Relaxed structures: Zn2GeSiN4

One point defect at a time was put into Zn2GeSiN4: N-on-Zn antisite (4-fold site); Si-on-Ge antisite. The perfect cell has 32 atoms. Its lattice was held, and the atoms relaxed.

Zn2GeSiN4 (Pm), relaxed in HSE06:
{"group": "Pm", "cell": {"a": 4.429, "b": 3.086, "c": 6.445, "beta": 90.17}, "sites": [["Ge", "1a", 0.0147, 0, 0.496], ["N", "1a", 0.2168, 0, 0.7332], ["N", "1a", 0.2983, 0, 0.2721], ["N", "1b", 0.7132, 0.5, 0.0276], ["N", "1b", 0.7671, 0.5, 0.4666], ["Si", "1b", 0.5184, 0.5, 0.2479], ["Zn", "1a", 0.985, 0, 0.9927], ["Zn", "1b", 0.4864, 0.5, 0.764]]}

Zn2GeSiN4 (Pm), relaxed in r2SCAN+D3(BJ):
{"group": "Pm", "cell": {"a": 4.405, "b": 3.077, "c": 6.409, "beta": 90.22}, "sites": [["Ge", "1a", 0.0131, 0, 0.4975], ["N", "1a", 0.2194, 0, 0.7345], ["N", "1a", 0.2954, 0, 0.2703], ["N", "1b", 0.715, 0.5, 0.0268], ["N", "1b", 0.7629, 0.5, 0.4683], ["Si", "1b", 0.5162, 0.5, 0.2466], ["Zn", "1a", 0.9876, 0, 0.9935], ["Zn", "1b", 0.4905, 0.5, 0.7624]]}

A neutral N-on-Zn antisite (4-fold site) in Zn2GeSiN4 (Pm), 32-atom cell, spin-polarized, relaxed in HSE06:
32
Lattice="4.4292 -6.1728 0.0068 4.4292 6.1728 0.0068 -4.4198 0 6.4385" pbc="T T T"
N 1.327 -1.225 0.105
N 1.327 1.225 0.105
N 5.616 -1.646 0.193
N 5.616 1.646 0.193
N 0.839 0 0.582
Si 2.164 -1.511 1.63
Si 6.49 -1.534 1.615
Si 2.164 1.511 1.63
Si 6.49 1.534 1.615
N 3.07 -3.086 1.719
N 3.07 3.086 1.719
N 3.153 0 1.764
N 7.331 0 1.83
N 0.977 -1.568 2.914
N 0.977 1.568 2.914
N 5.416 -1.566 3.037
Ge -0.081 0 3.026
N 5.416 1.566 3.037
Ge 4.33 -3.091 3.201
Ge 4.33 3.091 3.201
Ge 4.337 0 3.261
N -0.875 0 4.628
N -1.006 -3.067 4.723
N 3.44 0 4.744
N -1.006 3.067 4.723
Zn -2.146 -1.47 4.79
Zn -2.146 1.47 4.79
Zn 2.323 -1.506 5.016
Zn 2.323 1.506 5.016
Zn 0.107 0 6.316
Zn 0.034 -3.211 6.379
Zn 0.034 3.211 6.379

A neutral N-on-Zn antisite (4-fold site) in Zn2GeSiN4 (Pm), 32-atom cell, spin-polarized, relaxed in PBEsol:
32
Lattice="4.4255 -6.1812 0.0084 4.4255 6.1812 0.0084 -4.4135 0 6.3914" pbc="T T T"
N 1.299 -1.229 0.095
N 1.299 1.229 0.095
N 5.598 -1.65 0.168
N 5.598 1.65 0.168
N 0.827 0 0.593
Si 2.177 -1.514 1.611
Si 6.494 -1.536 1.588
Si 2.177 1.514 1.611
Si 6.494 1.536 1.588
N 3.085 -3.097 1.69
N 3.174 0 1.729
N 3.085 3.097 1.69
N 7.336 0 1.798
N 1.014 -1.57 2.933
N 1.014 1.57 2.933
N 5.433 -1.57 3.031
Ge -0.068 0 3.006
N 5.433 1.57 3.031
Ge 4.335 -3.097 3.198
Ge 4.335 3.097 3.198
Ge 4.344 0 3.258
N -0.889 0 4.608
N -1.028 -3.072 4.71
N 3.436 0 4.749
N -1.028 3.072 4.71
Zn -2.155 -1.47 4.752
Zn -2.155 1.47 4.752
Zn 2.294 -1.505 4.941
Zn 2.294 1.505 4.941
Zn 0.027 -3.217 6.343
Zn 0.106 0 6.279
Zn 0.027 3.217 6.343

A neutral N-on-Zn antisite (4-fold site) in Zn2GeSiN4 (Pm), 32-atom cell, spin-polarized, relaxed in r2SCAN:
32
Lattice="4.4256 -6.1737 0.0066 4.4256 6.1737 0.0066 -4.4164 0 6.4197" pbc="T T T"
N 1.321 -1.238 0.099
N 1.321 1.238 0.099
N 5.603 -1.647 0.184
N 5.603 1.647 0.184
N 0.81 0 0.575
Si 2.171 -1.515 1.62
Si 6.487 -1.533 1.602
Si 2.171 1.515 1.62
Si 6.487 1.533 1.602
N 3.074 -3.09 1.705
N 3.074 3.09 1.705
N 3.155 0 1.754
N 7.324 0 1.818
N 0.992 -1.566 2.918
N 0.992 1.566 2.918
N 5.421 -1.567 3.033
Ge -0.079 0 3.02
N 5.421 1.567 3.033
Ge 4.332 -3.094 3.199
Ge 4.332 3.094 3.199
Ge 4.337 0 3.265
N -0.884 0 4.62
N -1.015 -3.069 4.715
N -1.015 3.069 4.715
Zn -2.15 -1.472 4.776
N 3.441 0 4.754
Zn -2.15 1.472 4.776
Zn 2.31 -1.503 4.993
Zn 2.31 1.503 4.993
Zn 0.106 0 6.295
Zn 0.035 -3.219 6.358
Zn 0.035 3.219 6.358

A neutral N-on-Zn antisite (4-fold site) in Zn2GeSiN4 (Pm), 32-atom cell, spin-polarized, relaxed in r2SCAN+D3(BJ):
32
Lattice="4.4047 -6.1548 0.0088 4.4047 6.1548 0.0088 -4.3924 0 6.4005" pbc="T T T"
N 1.31 -1.236 0.102
N 1.31 1.236 0.102
N 5.573 -1.644 0.184
N 5.573 1.644 0.184
N 0.807 0 0.582
Si 2.168 -1.512 1.615
Si 6.461 -1.529 1.595
Si 2.168 1.512 1.615
Si 6.461 1.529 1.595
N 3.067 -3.083 1.698
N 3.149 0 1.748
N 3.067 3.083 1.698
N 7.296 0 1.81
N 0.999 -1.561 2.92
N 0.999 1.561 2.92
N 5.402 -1.563 3.028
Ge -0.074 0 3.013
N 5.402 1.563 3.028
Ge 4.315 -3.084 3.195
Ge 4.315 3.084 3.195
Ge 4.322 0 3.263
N -0.879 0 4.609
N -1.013 -3.061 4.703
N -1.013 3.061 4.703
Zn -2.146 -1.468 4.76
N 3.433 0 4.753
Zn -2.146 1.468 4.76
Zn 2.286 -1.496 4.967
Zn 2.286 1.496 4.967
Zn 0.032 -3.216 6.343
Zn 0.101 0 6.286
Zn 0.032 3.216 6.343

A neutral Si-on-Ge antisite in Zn2GeSiN4 (Pm), 32-atom cell, relaxed in HSE06:
32
Lattice="4.4292 -6.1728 0.0068 4.4292 6.1728 0.0068 -4.4198 0 6.4385" pbc="T T T"
N 1.282 -1.54 0.164
N 5.709 -1.535 0.205
N 1.282 1.54 0.164
N 5.709 1.535 0.205
Si 2.118 -1.528 1.605
Si 6.572 -1.542 1.63
Si 2.118 1.528 1.605
Si 6.572 1.542 1.63
N 3.093 -3.074 1.777
N 3.111 0 1.755
N 7.574 0 1.832
N 3.093 3.074 1.777
N 5.46 -1.552 3.027
N 0.966 -1.468 2.98
N 0.966 1.468 2.98
N 5.46 1.552 3.027
Ge 4.36 -3.107 3.209
Si -0.07 0 3.171
Ge 4.364 0 3.201
Ge 4.36 3.107 3.209
N -0.883 0 4.63
N -0.958 -3.085 4.734
N 3.474 0 4.732
N -0.958 3.085 4.734
Zn -2.123 -1.516 4.908
Zn 2.287 -1.539 4.944
Zn -2.123 1.516 4.908
Zn 2.287 1.539 4.944
Zn 0.089 -3.084 6.4
Zn -4.348 0 6.391
Zn 0.087 0 6.356
Zn 0.089 3.084 6.4

A neutral Si-on-Ge antisite in Zn2GeSiN4 (Pm), 32-atom cell, relaxed in PBEsol:
32
Lattice="4.4255 -6.1812 0.0084 4.4255 6.1812 0.0084 -4.4135 0 6.3914" pbc="T T T"
N 1.265 -1.542 0.147
N 1.265 1.542 0.147
N 5.689 -1.537 0.187
N 5.689 1.537 0.187
Si 2.128 -1.531 1.583
Si 6.578 -1.544 1.607
Si 2.128 1.531 1.583
Si 6.578 1.544 1.607
N 3.109 -3.078 1.744
N 3.126 0 1.721
N 3.109 3.078 1.744
N 7.586 0 1.806
N 5.483 -1.554 3.027
N 0.991 -1.468 2.982
N 0.991 1.468 2.982
N 5.483 1.554 3.027
Ge 4.366 -3.11 3.204
Si -0.059 0 3.161
Ge 4.37 0 3.194
Ge 4.366 3.11 3.204
N -0.895 0 4.616
N -0.976 -3.091 4.721
N 3.454 0 4.719
N -0.976 3.091 4.721
Zn -2.132 -1.516 4.86
Zn 2.266 -1.54 4.887
Zn -2.132 1.516 4.86
Zn 2.266 1.54 4.887
Zn 0.077 0 6.325
Zn 0.08 -3.088 6.368
Zn -4.352 0 6.356
Zn 0.08 3.088 6.368

A neutral Si-on-Ge antisite in Zn2GeSiN4 (Pm), 32-atom cell, relaxed in r2SCAN:
32
Lattice="4.4256 -6.1737 0.0066 4.4256 6.1737 0.0066 -4.4164 0 6.4197" pbc="T T T"
N 1.274 -1.54 0.159
N 5.698 -1.535 0.198
N 1.274 1.54 0.159
N 5.698 1.535 0.198
Si 2.122 -1.529 1.595
Si 6.572 -1.542 1.619
Si 2.122 1.529 1.595
Si 6.572 1.542 1.619
N 3.114 0 1.74
N 3.098 -3.075 1.762
N 7.575 0 1.82
N 3.098 3.075 1.762
N 5.468 -1.552 3.026
N 0.976 -1.467 2.98
N 0.976 1.467 2.98
N 5.468 1.552 3.026
Ge 4.36 -3.106 3.207
Si -0.065 0 3.167
Ge 4.364 0 3.199
Ge 4.36 3.106 3.207
N -0.887 0 4.622
N -0.967 -3.086 4.728
N 3.461 0 4.724
N -0.967 3.086 4.728
Zn -2.128 -1.514 4.892
Zn 2.273 -1.54 4.923
Zn -2.128 1.514 4.892
Zn 2.273 1.54 4.923
Zn 0.081 0 6.338
Zn 0.084 -3.084 6.382
Zn -4.349 0 6.372
Zn 0.084 3.084 6.382

A neutral Si-on-Ge antisite in Zn2GeSiN4 (Pm), 32-atom cell, relaxed in r2SCAN+D3(BJ):
32
Lattice="4.4047 -6.1548 0.0088 4.4047 6.1548 0.0088 -4.3924 0 6.4005" pbc="T T T"
N 1.266 -1.535 0.159
N 5.67 -1.53 0.2
N 1.266 1.535 0.159
N 5.67 1.53 0.2
Si 2.118 -1.524 1.589
Si 6.547 -1.538 1.615
Si 2.118 1.524 1.589
Si 6.547 1.538 1.615
N 3.108 0 1.733
N 3.092 -3.065 1.756
N 7.548 0 1.816
N 3.092 3.065 1.756
N 0.981 -1.463 2.977
N 5.451 -1.548 3.024
N 0.981 1.463 2.977
N 5.451 1.548 3.024
Ge 4.345 -3.097 3.204
Si -0.059 0 3.161
Ge 4.349 0 3.195
Ge 4.345 3.097 3.204
N -0.882 0 4.611
N -0.963 -3.078 4.716
N 3.444 0 4.714
N -0.963 3.078 4.716
Zn -2.124 -1.509 4.874
Zn 2.253 -1.534 4.902
Zn -2.124 1.509 4.874
Zn 2.253 1.534 4.902
Zn 0.075 0 6.328
Zn 0.078 -3.075 6.371
Zn -4.335 0 6.358
Zn 0.078 3.075 6.371
